Relaxed structures: W2MoGe2Si4

Films of W2MoGe2Si4 with (010) faces were cut to different thicknesses. Each has the bulk's composition, and bare surfaces. Indices refer to the conventional cell of the ordered crystal (C2/m). The in-plane lattice was held at the bulk's, and all atoms relaxed.

W2MoGe2Si4 (C2/m), relaxed in PBEsol (GPAW):
{"group": "C2/m", "cell": {"a": 12.134, "b": 4.576, "c": 4.584, "beta": 100.92}, "sites": [["Ge", "4i", 0.058, 0, 0.7811], ["Mo", "2b", 0, 0.5, 0], ["Si", "4i", 0.1123, 0.5, 0.5472], ["Si", "4i", 0.2185, 0.5, 0.1095], ["W", "4i", 0.1702, 0, 0.3341]]}

The (010) surface of W2MoGe2Si4 (C2/m), 4.6 Å film, relaxed in r2SCAN (VASP):
18
Lattice="12.1673 -0.0177 0 -0.8733 4.4983 0 0 0 15.2872" pbc="T T F"
Ge 5.079 1.078 6.045
Ge 6.215 3.403 6.045
Si 10.555 1.998 6.42
Si 0.739 2.482 6.42
Si 2.449 0.634 6.486
Si 8.845 3.847 6.486
W 8.082 1.372 6.728
W 3.212 3.108 6.728
Mo 0 0 6.909
Mo 5.647 2.24 8.378
W 9.733 0.85 8.56
W 1.561 3.63 8.56
Si 3.198 1.607 8.801
Si 8.096 2.874 8.801
Si 7.26 0.224 8.867
Si 4.034 4.256 8.867
Ge 0.568 1.162 9.242
Ge 10.726 3.318 9.242

The (010) surface of W2MoGe2Si4 (C2/m), 4.6 Å film, relaxed in PBEsol (GPAW):
18
Lattice="12.1313 0.0008 0 -0.8639 4.5016 0 0 0 15.2872" pbc="T T F"
Ge 5.107 1.045 6.096
Ge 6.161 3.457 6.096
Si 10.52 2.036 6.411
Si 0.747 2.467 6.411
Si 2.466 0.641 6.471
Si 8.802 3.862 6.471
W 8.035 1.401 6.749
W 3.233 3.101 6.749
Mo 0 0 6.9
Mo 5.634 2.251 8.387
W 9.73 0.851 8.538
W 1.537 3.652 8.538
Si 3.168 1.61 8.816
Si 8.099 2.892 8.816
Si 7.245 0.216 8.877
Si 4.022 4.286 8.877
Ge 0.527 1.206 9.191
Ge 10.74 3.296 9.191

The (010) surface of W2MoGe2Si4 (C2/m), 6.9 Å film, relaxed in r2SCAN (VASP):
27
Lattice="12.1673 -0.0177 0 -0.8733 4.4983 0 0 0 17.5745" pbc="T T F"
Ge 5.157 1.047 6.352
Ge 6.137 3.434 6.352
Si 2.535 0.486 6.501
Si 10.415 1.896 6.451
Si 0.879 2.585 6.451
Si 8.759 3.994 6.501
Mo 0 0 6.627
W 7.898 1.465 6.651
W 3.396 3.016 6.651
Si 7.373 0.264 8.787
W 9.961 0.726 8.787
Ge 0.47 1.257 8.787
Si 3.103 1.756 8.787
Mo 5.647 2.24 8.787
Si 8.191 2.724 8.787
Ge 10.824 3.223 8.787
W 1.333 3.755 8.787
Si 3.921 4.216 8.787
Mo 0 0 10.947
W 7.898 1.465 10.924
W 3.396 3.016 10.924
Si 2.535 0.486 11.074
Si 10.415 1.896 11.124
Si 0.879 2.585 11.124
Si 8.759 3.994 11.074
Ge 5.157 1.047 11.222
Ge 6.137 3.434 11.222

The (010) surface of W2MoGe2Si4 (C2/m), 6.9 Å film, relaxed in PBEsol (GPAW):
27
Lattice="12.1313 0.0008 0 -0.8639 4.5016 0 0 0 17.5745" pbc="T T F"
Ge 5.154 1.04 6.371
Ge 6.114 3.462 6.371
Si 2.53 0.494 6.503
Si 10.396 1.929 6.453
Si 0.872 2.574 6.453
Si 8.737 4.009 6.503
Mo 0 0 6.637
W 7.872 1.485 6.66
W 3.395 3.017 6.66
Si 7.347 0.272 8.787
W 9.929 0.75 8.787
Ge 0.47 1.257 8.787
Si 3.096 1.751 8.787
Mo 5.634 2.251 8.787
Si 8.171 2.751 8.787
Ge 10.797 3.246 8.787
W 1.338 3.753 8.787
Si 3.92 4.23 8.787
Mo 0 0 10.937
W 7.872 1.485 10.914
W 3.395 3.017 10.914
Si 2.53 0.494 11.071
Si 10.396 1.929 11.121
Si 0.872 2.574 11.121
Si 8.737 4.009 11.071
Ge 5.154 1.04 11.203
Ge 6.114 3.462 11.203

The (010) surface of W2MoGe2Si4 (C2/m), 9.1 Å film, relaxed in r2SCAN (VASP):
36
Lattice="12.1673 -0.0177 0 -0.8733 4.4983 0 0 0 19.8617" pbc="T T F"
Ge 5.077 1.048 6.204
Ge 6.217 3.432 6.204
Si 10.444 1.929 6.547
Si 0.85 2.552 6.547
Si 2.511 0.457 6.551
W 7.954 1.482 6.583
W 3.34 2.999 6.583
Si 8.783 4.024 6.551
Mo 0 0 6.687
Si 7.39 0.266 8.665
Mo 5.647 2.24 8.667
Si 3.904 4.215 8.665
Si 3.078 1.743 8.757
Si 8.216 2.738 8.757
W 9.978 0.733 8.875
Ge 0.465 1.253 8.87
Ge 10.829 3.228 8.87
W 1.316 3.747 8.875
Ge 5.182 0.988 10.991
W 7.836 1.489 10.987
W 3.458 2.991 10.987
Ge 6.112 3.493 10.991
Si 2.569 0.498 11.105
Si 8.725 3.983 11.105
Mo 0 0 11.195
Si 10.424 1.957 11.196
Si 0.87 2.524 11.196
Mo 5.647 2.24 13.175
Si 7.371 0.294 13.315
W 9.86 0.741 13.279
Si 3.136 1.784 13.31
Si 8.158 2.697 13.31
W 1.433 3.74 13.279
Si 3.923 4.187 13.315
Ge 0.57 1.192 13.657
Ge 10.724 3.289 13.657

The (010) surface of W2MoGe2Si4 (C2/m), 9.1 Å film, relaxed in PBEsol (GPAW):
36
Lattice="12.1313 0.0008 0 -0.8639 4.5016 0 0 0 19.8617" pbc="T T F"
Ge 5.147 1.036 6.267
Ge 6.12 3.467 6.267
Si 2.525 0.444 6.545
Si 10.42 1.951 6.524
Si 0.848 2.551 6.524
Si 8.742 4.058 6.545
W 7.905 1.521 6.598
W 3.363 2.981 6.598
Mo 0 0 6.683
Si 7.363 0.277 8.684
Mo 5.634 2.251 8.702
Si 3.904 4.225 8.684
Si 3.076 1.742 8.764
Si 8.192 2.76 8.764
W 9.942 0.756 8.866
Ge 0.466 1.252 8.855
Ge 10.802 3.25 8.855
W 1.325 3.746 8.866
Ge 5.168 0.999 11.007
W 7.823 1.496 10.995
W 3.444 3.006 10.995
Ge 6.099 3.504 11.007
Si 2.558 0.509 11.097
Si 8.709 3.993 11.097
Mo 0 0 11.16
Si 10.402 1.975 11.178
Si 0.866 2.528 11.178
Mo 5.634 2.251 13.179
Si 7.345 0.301 13.338
W 9.86 0.731 13.264
Si 3.108 1.807 13.317
Si 8.159 2.696 13.317
W 1.407 3.771 13.264
Si 3.922 4.201 13.338
Ge 0.486 1.216 13.595
Ge 10.781 3.287 13.595
